Computed properties of Co3C (R-3c)

Co3C was built from Ni3C (R-3c) by replacing Ni by Co.

Method
r2SCAN: meta-GGA DFT (VASP), gave the structure
PBEsol: plane-wave DFT (VASP), relaxed for itself
PET-OMat-S: machine-learned potential, relaxed for itself
MVS: meta-GGA DFT (VASP), at the r2SCAN geometry

Computing times, on virtual CPUs of a shared Intel Xeon server
Method | k-points | One run
r2SCAN (VASP) | 10×10×10 | not given
r2SCAN (GPAW) | 10×10×10 | 9 min on 8 CPUs
PBEsol (VASP) | 10×10×10 | not given
MVS (VASP) | 10×10×10 | not given
RPA@PBEsol (VASP) | n/a | not given
PET-OMat-S | n/a | under 1 s on 1 CPU
PBEsol+DMFT (w2dynamics) | 12×12×12 | not given
One run is the wall time to compute the 8-atom cell from scratch, at fixed geometry with those k-points, plus any analysis of its bands, orbitals and charges, which differs between methods. The RPA's time for a cell covers about twenty starts of its program, on the primitive cell and several k-meshes, which count as one run. DMFT's k-points and times are for primitive cells, which can have fewer atoms, and one run covers its bands and all the iterations of its loop.

r2SCAN tends to overstate a metal's moments. The formation energy's elemental references include diamond-cubic C. MVS is the meta-GGA “made very simple”, a forerunner of SCAN. The density of states is a broadened average over interpolated bands, and can be 20% or more from the value at the Fermi level itself. The spins were started parallel, and another order may lie lower.

Structure
The crystal is trigonal (R-3c). Its primitive cell in fractional coordinates:
a, b, c = 4.998, 4.998, 4.998 Å; α, β, γ = 54.61°, 54.61°, 54.61°
C 0.5 0.5 0.5
C 0 0 0
Co 0.0729 0.4271 0.75
Co 0.9271 0.5729 0.25
Co 0.75 0.0729 0.4271
Co 0.25 0.9271 0.5729
Co 0.4271 0.75 0.0729
Co 0.5729 0.25 0.9271

Stability
At 0 K, PET-OMat-S finds no imaginary vibration in a supercell of 64 atoms. In r2SCAN it is unstable against its elements. The RPA's numerical error is about 5 meV per atom in a crystal with a clear gap and 15 in one without (40 in a magnetic metal), or at times three times that, so it doesn't resolve smaller differences. Its formation energies count from magnetic elements whose own energies can be 0.1 to 0.2 eV per atom off. In RPA@PBEsol (VASP), at the r2SCAN geometry and so with some strain energy, this crystal's formation energy from the elements is 0.230 eV/atom.

Properties
Property | r2SCAN | PBEsol | PET-OMat-S | MVS
Formation energy (eV/atom) | 0.196 | 0.073 | 0.116 | n/a
Spin moment per atom (μB) | 0.96 | 0.54 | n/a | 0.99
Volume per atom (Å³) | 9.65 | 9.24 | 9.64 | n/a
Bulk modulus (GPa) | n/a | n/a | 213 | n/a
Density of states at E_F (states/eV per atom) | 0.71 | 1.15 | n/a | 1.02

It has no band gap in r2SCAN, and the states at the Fermi level are mainly Co d. Dynamical mean-field theory (PBEsol+DMFT in w2dynamics; U = 7.3 eV and J = 0.88 eV on Co d) describes the paramagnet at 600 K. Such results depend on U and J. The paramagnet is a Fermi liquid. It has a mass enhancement of 1.9 and no large unscreened d moment.

Experiment
A sample of this composition has been made, with a cell that fits Pnma (quoted by Harris et al., 2009).